Relaxed structures: Hg6Zn11FeSe18

A second Fe atom was put on Zn sites at different distances from the first, in Fe-doped HgZn2Se3. All runs used one cell of 36 atoms, in which the atoms and the lattice relaxed.

Hg6Zn11FeSe18 (P31m), spin-polarized, relaxed in r2SCAN:
{"group": "P31m", "cell": {"a": 7.1, "c": 20.54}, "sites": [["Fe", "1a", 0, 0, 0.1807], ["Hg", "1a", 0, 0, 0.8189], ["Hg", "2b", "1/3", "2/3", 0.8206], ["Hg", "3c", 0, 0.3327, 0.0041], ["Se", "1a", 0, 0, 0.0639], ["Se", "1a", 0, 0, 0.3761], ["Se", "1a", 0, 0, 0.6909], ["Se", "2b", "1/3", "2/3", 0.0609], ["Se", "2b", "1/3", "2/3", 0.3759], ["Se", "2b", "1/3", "2/3", 0.6918], ["Se", "3c", 0, 0.3319, 0.8768], ["Se", "3c", 0, 0.3326, 0.2181], ["Se", "3c", 0, 0.3335, 0.5339], ["Zn", "1a", 0, 0, 0.4958], ["Zn", "2b", "1/3", "2/3", 0.1798], ["Zn", "2b", "1/3", "2/3", 0.4957], ["Zn", "3c", 0, 0.3335, 0.338], ["Zn", "3c", 0, 0.3341, 0.6538]]}

Hg6Zn11FeSe18 (P31m), spin-polarized, relaxed in PBEsol:
{"group": "P31m", "cell": {"a": 7.052, "c": 20.366}, "sites": [["Fe", "1a", 0, 0, 0.1814], ["Hg", "1a", 0, 0, 0.8186], ["Hg", "2b", "1/3", "2/3", 0.8214], ["Hg", "3c", 0, 0.3304, 0.0045], ["Se", "1a", 0, 0, 0.0657], ["Se", "1a", 0, 0, 0.3759], ["Se", "1a", 0, 0, 0.6908], ["Se", "2b", "1/3", "2/3", 0.0601], ["Se", "2b", "1/3", "2/3", 0.3753], ["Se", "2b", "1/3", "2/3", 0.6925], ["Se", "3c", 0, 0.3296, 0.2172], ["Se", "3c", 0, 0.3309, 0.877], ["Se", "3c", 0, 0.3338, 0.5339], ["Zn", "1a", 0, 0, 0.496], ["Zn", "2b", "1/3", "2/3", 0.1797], ["Zn", "2b", "1/3", "2/3", 0.4955], ["Zn", "3c", 0, 0.333, 0.3375], ["Zn", "3c", 0, 0.3347, 0.6541]]}

Hg6Zn11FeSe18 (P31m), spin-polarized, relaxed in r2SCAN+rVV10:
{"group": "P31m", "cell": {"a": 7.055, "c": 20.468}, "sites": [["Fe", "1a", 0, 0, 0.181], ["Hg", "1a", 0, 0, 0.8184], ["Hg", "2b", "1/3", "2/3", 0.8203], ["Hg", "3c", 0, 0.3323, 0.0038], ["Se", "1a", 0, 0, 0.0642], ["Se", "1a", 0, 0, 0.3762], ["Se", "1a", 0, 0, 0.6908], ["Se", "2b", "1/3", "2/3", 0.061], ["Se", "2b", "1/3", "2/3", 0.376], ["Se", "2b", "1/3", "2/3", 0.6919], ["Se", "3c", 0, 0.3317, 0.877], ["Se", "3c", 0, 0.3328, 0.2182], ["Se", "3c", 0, 0.3335, 0.534], ["Zn", "1a", 0, 0, 0.4958], ["Zn", "2b", "1/3", "2/3", 0.1798], ["Zn", "2b", "1/3", "2/3", 0.4957], ["Zn", "3c", 0, 0.3335, 0.338], ["Zn", "3c", 0, 0.3342, 0.6537]]}

Hg3Zn5FeSe9 (Cm), close pair, spin-polarized, relaxed in r2SCAN:
{"group": "Cm", "cell": {"a": 7.093, "b": 12.349, "c": 20.478, "beta": 90.1}, "sites": [["Fe", "2a", 0.0016, 0, 0.1828], ["Fe", "2a", 0.3335, 0, 0.3388], ["Hg", "2a", 0.0026, 0, 0.8192], ["Hg", "2a", 0.3257, 0, 0.0055], ["Hg", "4b", 0.0016, 0.3338, 0.8211], ["Hg", "4b", 0.3301, 0.335, 0.0045], ["Se", "2a", 0.3332, 0, 0.5335], ["Se", "2a", 0.3345, 0, 0.8771], ["Se", "2a", 0.3394, 0, 0.2183], ["Se", "2a", 0.4961, 0.5, 0.0638], ["Se", "2a", 0.498, 0.5, 0.3764], ["Se", "2a", 0.4988, 0.5, 0.6908], ["Se", "4b", 0.3328, 0.333, 0.534], ["Se", "4b", 0.337, 0.334, 0.8765], ["Se", "4b", 0.3381, 0.3315, 0.2174], ["Se", "4b", 0.4967, 0.167, 0.06], ["Se", "4b", 0.4986, 0.1666, 0.6919], ["Se", "4b", 0.499, 0.1678, 0.3754], ["Zn", "2a", 0.3333, 0, 0.6536], ["Zn", "2a", 0.4975, 0.5, 0.4959], ["Zn", "4b", 0.0043, 0.3345, 0.1793], ["Zn", "4b", 0.3318, 0.3328, 0.6541], ["Zn", "4b", 0.3333, 0.3335, 0.3375], ["Zn", "4b", 0.4995, 0.1668, 0.4954]]}

Hg3Zn5FeSe9 (Cm), close pair, spin-polarized, relaxed in PBEsol:
{"group": "Cm", "cell": {"a": 7.049, "b": 12.215, "c": 20.33, "beta": 90.12}, "sites": [["Fe", "2a", 0.0028, 0, 0.1838], ["Fe", "2a", 0.3313, 0, 0.3367], ["Hg", "2a", 0.3276, 0, 0.0037], ["Hg", "2a", 0.4987, 0.5, 0.8182], ["Hg", "4b", 0.0009, 0.3327, 0.8217], ["Hg", "4b", 0.3352, 0.3359, 0.0055], ["Se", "2a", 0.0018, 0, 0.0674], ["Se", "2a", 0.0028, 0, 0.3753], ["Se", "2a", 0.3309, 0, 0.8763], ["Se", "2a", 0.3332, 0, 0.5339], ["Se", "2a", 0.3337, 0, 0.2181], ["Se", "2a", 0.4995, 0.5, 0.6904], ["Se", "4b", 0, 0.3331, 0.6925], ["Se", "4b", 0.3324, 0.333, 0.5332], ["Se", "4b", 0.3355, 0.3348, 0.8776], ["Se", "4b", 0.3366, 0.3346, 0.2172], ["Se", "4b", 0.4964, 0.1644, 0.3745], ["Se", "4b", 0.4993, 0.166, 0.06], ["Zn", "2a", 0.3347, 0, 0.6542], ["Zn", "2a", 0.4994, 0.5, 0.4955], ["Zn", "4b", 0.0021, 0.3333, 0.1796], ["Zn", "4b", 0.3322, 0.3335, 0.3378], ["Zn", "4b", 0.3322, 0.3325, 0.6537], ["Zn", "4b", 0.4989, 0.1664, 0.495]]}

Hg3Zn5FeSe9 (Cm), close pair, spin-polarized, relaxed in r2SCAN+rVV10:
{"group": "Cm", "cell": {"a": 7.046, "b": 12.276, "c": 20.409, "beta": 90.12}, "sites": [["Fe", "2a", 0.3307, 0, 0.8172], ["Fe", "2a", 0.4986, 0.5, 0.6609], ["Hg", "2a", 0.0084, 0, 0.9942], ["Hg", "2a", 0.3295, 0, 0.1815], ["Hg", "4b", 0.0056, 0.3356, 0.9962], ["Hg", "4b", 0.3313, 0.3344, 0.1792], ["Se", "2a", 0.3343, 0, 0.3094], ["Se", "2a", 0.3348, 0, 0.6236], ["Se", "2a", 0.3392, 0, 0.9357], ["Se", "2a", 0.4935, 0.5, 0.7813], ["Se", "2a", 0.4987, 0.5, 0.1223], ["Se", "2a", 0.4997, 0.5, 0.4665], ["Se", "4b", 0.0002, 0.3329, 0.4659], ["Se", "4b", 0.3341, 0.3319, 0.6245], ["Se", "4b", 0.3347, 0.3335, 0.308], ["Se", "4b", 0.3384, 0.3323, 0.9398], ["Se", "4b", 0.4952, 0.1683, 0.7825], ["Se", "4b", 0.4953, 0.1659, 0.1236], ["Zn", "2a", 0.3357, 0, 0.5041], ["Zn", "2a", 0.4996, 0.5, 0.3465], ["Zn", "4b", 0.0014, 0.3327, 0.3459], ["Zn", "4b", 0.329, 0.3344, 0.8206], ["Zn", "4b", 0.3335, 0.3331, 0.5045], ["Zn", "4b", 0.5, 0.1662, 0.6627]]}

Hg3Zn5FeSe9 (P31m), middle pair, spin-polarized, relaxed in r2SCAN:
{"group": "P31m", "cell": {"a": 7.102, "c": 20.534}, "sites": [["Fe", "1a", 0, 0, 0.1807], ["Fe", "1a", 0, 0, 0.4967], ["Hg", "1a", 0, 0, 0.8183], ["Hg", "2b", "1/3", "2/3", 0.8208], ["Hg", "3c", 0, 0.3324, 0.004], ["Se", "1a", 0, 0, 0.0639], ["Se", "1a", 0, 0, 0.3765], ["Se", "1a", 0, 0, 0.6904], ["Se", "2b", "1/3", "2/3", 0.0608], ["Se", "2b", "1/3", "2/3", 0.3759], ["Se", "2b", "1/3", "2/3", 0.692], ["Se", "3c", 0, 0.3313, 0.8768], ["Se", "3c", 0, 0.3324, 0.218], ["Se", "3c", 0, 0.3337, 0.5339], ["Zn", "2b", "1/3", "2/3", 0.1797], ["Zn", "2b", "1/3", "2/3", 0.4959], ["Zn", "3c", 0, 0.3335, 0.338], ["Zn", "3c", 0, 0.335, 0.6537]]}

Hg3Zn5FeSe9 (P31m), middle pair, spin-polarized, relaxed in PBEsol:
{"group": "P31m", "cell": {"a": 7.048, "c": 20.355}, "sites": [["Fe", "1a", 0, 0, 0.1814], ["Fe", "1a", 0, 0, 0.4965], ["Hg", "1a", 0, 0, 0.8186], ["Hg", "2b", "1/3", "2/3", 0.8209], ["Hg", "3c", 0, 0.3302, 0.0044], ["Se", "1a", 0, 0, 0.0658], ["Se", "1a", 0, 0, 0.3776], ["Se", "1a", 0, 0, 0.6908], ["Se", "2b", "1/3", "2/3", 0.0603], ["Se", "2b", "1/3", "2/3", 0.3755], ["Se", "2b", "1/3", "2/3", 0.6919], ["Se", "3c", 0, 0.3293, 0.2174], ["Se", "3c", 0, 0.3299, 0.5333], ["Se", "3c", 0, 0.3314, 0.8769], ["Zn", "2b", "1/3", "2/3", 0.1798], ["Zn", "2b", "1/3", "2/3", 0.496], ["Zn", "3c", 0, 0.3328, 0.3379], ["Zn", "3c", 0, 0.3344, 0.6536]]}

Hg3Zn5FeSe9 (P31m), middle pair, spin-polarized, relaxed in r2SCAN+rVV10:
{"group": "P31m", "cell": {"a": 7.057, "c": 20.458}, "sites": [["Fe", "1a", 0, 0, 0.1809], ["Fe", "1a", 0, 0, 0.4968], ["Hg", "1a", 0, 0, 0.8175], ["Hg", "2b", "1/3", "2/3", 0.8206], ["Hg", "3c", 0, 0.332, 0.0038], ["Se", "1a", 0, 0, 0.0642], ["Se", "1a", 0, 0, 0.3766], ["Se", "1a", 0, 0, 0.6902], ["Se", "2b", "1/3", "2/3", 0.0609], ["Se", "2b", "1/3", "2/3", 0.376], ["Se", "2b", "1/3", "2/3", 0.6921], ["Se", "3c", 0, 0.3309, 0.8769], ["Se", "3c", 0, 0.3327, 0.2181], ["Se", "3c", 0, 0.3339, 0.534], ["Zn", "2b", "1/3", "2/3", 0.1798], ["Zn", "2b", "1/3", "2/3", 0.4959], ["Zn", "3c", 0, 0.3333, 0.3381], ["Zn", "3c", 0, 0.3354, 0.6536]]}

Hg3Zn5FeSe9 (P3), far pair, spin-polarized, relaxed in r2SCAN:
{"group": "P3", "cell": {"a": 7.103, "c": 20.529}, "sites": [["Fe", "1b", "1/3", "2/3", 0.1811], ["Fe", "1c", "2/3", "1/3", 0.4964], ["Hg", "1a", 0, 0, 0.821], ["Hg", "1b", "1/3", "2/3", 0.8191], ["Hg", "1c", "2/3", "1/3", 0.82], ["Hg", "3d", 0.0009, 0.3344, 0.0041], ["Se", "1a", 0, 0, 0.0606], ["Se", "1a", 0, 0, 0.3759], ["Se", "1a", 0, 0, 0.6921], ["Se", "1b", "1/3", "2/3", 0.064], ["Se", "1b", "1/3", "2/3", 0.3761], ["Se", "1b", "1/3", "2/3", 0.691], ["Se", "1c", "2/3", "1/3", 0.0608], ["Se", "1c", "2/3", "1/3", 0.3761], ["Se", "1c", "2/3", "1/3", 0.6914], ["Se", "3d", 0.0006, 0.3339, 0.2179], ["Se", "3d", 0.0009, 0.3349, 0.8768], ["Se", "3d", 0.3333, 0.0001, 0.5339], ["Zn", "1a", 0, 0, 0.1795], ["Zn", "1a", 0, 0, 0.4959], ["Zn", "1b", "1/3", "2/3", 0.4961], ["Zn", "1c", "2/3", "1/3", 0.1798], ["Zn", "3d", 0.0001, 0.3324, 0.6537], ["Zn", "3d", 0.3332, 0.0001, 0.3379]]}

Hg3Zn5FeSe9 (P3), far pair, spin-polarized, relaxed in PBEsol:
{"group": "P3", "cell": {"a": 7.049, "c": 20.351}, "sites": [["Fe", "1b", "1/3", "2/3", 0.1821], ["Fe", "1c", "2/3", "1/3", 0.4958], ["Hg", "1a", 0, 0, 0.821], ["Hg", "1b", "1/3", "2/3", 0.818], ["Hg", "1c", "2/3", "1/3", 0.8215], ["Hg", "3d", 0.0037, 0.3368, 0.0044], ["Se", "1a", 0, 0, 0.0602], ["Se", "1a", 0, 0, 0.3756], ["Se", "1a", 0, 0, 0.692], ["Se", "1b", "1/3", "2/3", 0.0662], ["Se", "1b", "1/3", "2/3", 0.3761], ["Se", "1b", "1/3", "2/3", 0.6902], ["Se", "1c", "2/3", "1/3", 0.06], ["Se", "1c", "2/3", "1/3", 0.3767], ["Se", "1c", "2/3", "1/3", 0.6926], ["Se", "3d", 0.003, 0.3359, 0.8769], ["Se", "3d", 0.0031, 0.3367, 0.2173], ["Se", "3d", 0.3373, 0.0045, 0.5333], ["Zn", "1a", 0, 0, 0.1798], ["Zn", "1a", 0, 0, 0.496], ["Zn", "1b", "1/3", "2/3", 0.4964], ["Zn", "1c", "2/3", "1/3", 0.1796], ["Zn", "3d", 0.0002, 0.3335, 0.3378], ["Zn", "3d", 0.3336, 0.0018, 0.6537]]}

Hg3Zn5FeSe9 (P3), far pair, spin-polarized, relaxed in r2SCAN+rVV10:
{"group": "P3", "cell": {"a": 7.058, "c": 20.452}, "sites": [["Fe", "1b", "1/3", "2/3", 0.1815], ["Fe", "1c", "2/3", "1/3", 0.4965], ["Hg", "1a", 0, 0, 0.8207], ["Hg", "1b", "1/3", "2/3", 0.8186], ["Hg", "1c", "2/3", "1/3", 0.8194], ["Hg", "3d", 0.0014, 0.335, 0.0039], ["Se", "1a", 0, 0, 0.0607], ["Se", "1a", 0, 0, 0.376], ["Se", "1a", 0, 0, 0.6922], ["Se", "1b", "1/3", "2/3", 0.0644], ["Se", "1b", "1/3", "2/3", 0.3761], ["Se", "1b", "1/3", "2/3", 0.6909], ["Se", "1c", "2/3", "1/3", 0.0609], ["Se", "1c", "2/3", "1/3", 0.3762], ["Se", "1c", "2/3", "1/3", 0.6913], ["Se", "3d", 0, 0.3331, 0.534], ["Se", "3d", 0.0003, 0.3335, 0.218], ["Se", "3d", 0.001, 0.3352, 0.8769], ["Zn", "1a", 0, 0, 0.1796], ["Zn", "1a", 0, 0, 0.4959], ["Zn", "1b", "1/3", "2/3", 0.496], ["Zn", "1c", "2/3", "1/3", 0.1798], ["Zn", "3d", 0.0001, 0.3323, 0.6536], ["Zn", "3d", 0.3334, 0.0003, 0.338]]}
